Relaxed structures: LiGeTaO5

In LiGeTaO5, one Ge atom in 4 was replaced by Ga, In or Bi. All runs used one cell of 32 atoms, in which the atoms and the lattice relaxed.

LiGeTaO5 (C2/c), relaxed in PBEsol (VASP):
{"group": "C2/c", "cell": {"a": 7.609, "b": 8.122, "c": 7.505, "beta": 119.59}, "sites": [["Ge", "4e", 0, 0.3609, 0.75], ["Li", "4e", 0, 0.3074, 0.25], ["O", "4e", 0, 0.0669, 0.25], ["O", "8f", 0.0011, 0.2375, 0.9425], ["O", "8f", 0.1986, 0.4958, 0.349], ["Ta", "4a", 0, 0, 0]]}

Ga substituting for Ge in LiGeTaO5 (C2/c), 1 in 4, spin-polarized, relaxed in PBEsol (VASP):
32
Lattice="-7.6441 0 0.0409 0.0748 -4.0609 6.5504 0.0748 4.0609 6.5504" pbc="T T T"
O -5.965 0.096 1.031
O -0.937 -0.542 1.643
O -3.553 0.096 2.296
Ta -1.894 0.027 3.296
O -2.097 -1.931 3.658
O -5.918 2.127 3.699
O -0.114 -0.045 4.244
Li -6.483 -1.564 4.681
Ge -2.807 -2.921 4.921
O -2.784 0.52 4.943
Ge -6.636 1.14 4.956
Li -2.96 2.497 5.196
O -5.473 -0.044 5.561
O -3.524 -1.934 6.178
O -7.346 2.13 6.219
Ta -7.549 -4.034 6.581
Ta -3.763 0.007 6.585
O -0.219 -2.132 6.911
O -3.957 1.902 6.885
O -2.026 0.031 7.579
Li -4.684 -2.508 8.214
Ge -0.862 -1.137 8.193
O -4.684 -0.553 8.214
Li -0.862 1.56 8.193
Ga -4.684 2.912 8.214
O -7.342 0.031 8.848
O -1.505 -2.132 9.475
O -5.411 1.902 9.542
Ta -5.605 0.007 9.842
O -3.895 -0.044 10.866
O -6.584 0.52 11.484
O -1.61 -0.045 12.142

In substituting for Ge in LiGeTaO5 (C2/c), 1 in 4, spin-polarized, relaxed in PBEsol (VASP):
32
Lattice="-7.7073 0 0.069 0.0517 -4.0954 6.5543 0.0517 4.0954 6.5543" pbc="T T T"
O -6.09 0.313 1.033
O -0.95 -0.592 1.647
O -3.518 0.313 2.33
Ta -1.867 0.016 3.298
O -2.191 -1.948 3.614
O -5.979 2.138 3.756
O -0.125 -0.037 4.301
Li -6.601 -1.611 4.815
Ge -2.863 -2.949 4.902
O -2.782 0.447 4.95
Ge -6.694 1.146 5.016
Li -2.956 2.485 5.103
O -5.529 -0.053 5.595
O -3.578 -1.957 6.162
O -7.366 2.147 6.303
Ta 0.018 -4.079 6.551
Ta -3.798 -0.021 6.583
O -3.913 1.888 6.759
O -0.36 -2.164 6.865
O -2.087 -0.009 7.632
Li -4.752 -2.441 8.236
Ge -0.899 -1.18 8.201
O -4.752 -0.491 8.236
Li -0.899 1.539 8.201
In -4.752 2.953 8.236
O -7.418 -0.009 8.84
O -1.437 -2.164 9.538
O -5.592 1.888 9.713
Ta -5.707 -0.021 9.889
O -3.976 -0.053 10.877
O -6.723 0.447 11.522
O -1.672 -0.037 12.102

Bi substituting for Ge in LiGeTaO5 (C2/c), 1 in 4, spin-polarized, relaxed in PBEsol (VASP):
32
Lattice="-7.7064 0 0.0589 0.0603 -4.1096 6.5605 0.0603 4.1096 6.5605" pbc="T T T"
O -6.088 0.353 1.056
O -0.948 -0.629 1.647
O -3.515 0.353 2.298
Ta -1.825 0.004 3.294
O -2.233 -1.95 3.592
O -5.968 2.142 3.759
O -0.117 -0.015 4.31
Ge -2.875 -2.971 4.884
O -2.772 0.411 4.929
Li -2.876 2.484 4.949
Li -6.667 -1.626 4.965
Ge -6.667 1.139 5.03
O -5.523 -0.059 5.616
O -3.574 -1.968 6.156
O -7.309 2.16 6.323
Ta -0.011 -4.106 6.561
Ta -3.758 -0.052 6.553
O -3.822 1.914 6.63
O -0.319 -2.177 6.88
O -2.073 -0.025 7.629
Li -4.741 -2.388 8.237
Ge -0.888 -1.184 8.208
O -4.741 -0.39 8.237
Li -0.888 1.526 8.208
Bi -4.741 2.946 8.237
O -7.409 -0.025 8.846
O -1.457 -2.177 9.536
O -5.661 1.914 9.845
Ta -5.724 -0.052 9.921
O -3.959 -0.059 10.859
O -6.71 0.411 11.546
O -1.659 -0.015 12.106
